Computed properties of Cd2Mn2SeTe3 (Cm)

The starting structure is that of CdMnTe2 (R3m), with 1/4 of the Te replaced by Se in one ordered arrangement.

How was it computed?
GPAW relaxed the cell in PBEsol, with GPAW's PBE PAW data sets, plane waves to 550 eV, Gaussian smearing of 0.02 eV. A copy was also relaxed with the machine-learned potential SevenNet-0+D3(BJ).

Computing times, on virtual CPUs of a shared server
Method | k-points | One run
PBEsol (GPAW) | 6×6×4 | 4 min on 8 CPUs
SevenNet-0+D3(BJ) | n/a | under 1 s on 1 CPU
One run is the wall time to compute the 8-atom cell from scratch, at fixed geometry with those k-points, plus any analysis of its bands, orbitals and charges, which differs between methods.

Spin-orbit coupling is left out of the properties listed below, though the crystal holds Te. The formation energy's elemental references include antiferromagnetic fcc Mn. The spins were started parallel, and another order may lie lower.

Where are the atoms?
The crystal is monoclinic (Cm). Its primitive cell in JSON:
{"lattice_angstrom": [[-2.2205, 7.2777, 0.0], [2.2205, 7.2777, 0.0], [0.0, -1.3663, -7.5542]], "species": ["Mn", "Mn", "Se", "Cd", "Cd", "Te", "Te", "Te"], "fractional": [[0.2558, 0.2558, 0.7514], [0.7393, 0.7393, 0.2476], [0.5658, 0.5658, 0.1876], [0.0044, 0.0044, 0.0127], [0.5007, 0.5007, 0.4882], [0.8092, 0.8092, 0.9428], [0.0694, 0.0694, 0.6904], [0.3053, 0.3053, 0.4294]]}

What does the calculation predict?
Property | Method and value
Band gap (eV) | PBEsol gives 0.02
Formation energy (eV/atom) | PBEsol gives −0.164, SevenNet-0+D3(BJ) gives −0.272
Spin moment per atom (μB) | PBEsol gives 1.25
Volume per atom (Å³) | PBEsol gives 30.52, SevenNet-0+D3(BJ) gives 30.93

The PBEsol gap is so narrow that the bands may be crossed or inverted.

What is known of its stability?
At 0 K, SevenNet-0+D3(BJ) finds no imaginary vibration in a supercell of 64 atoms.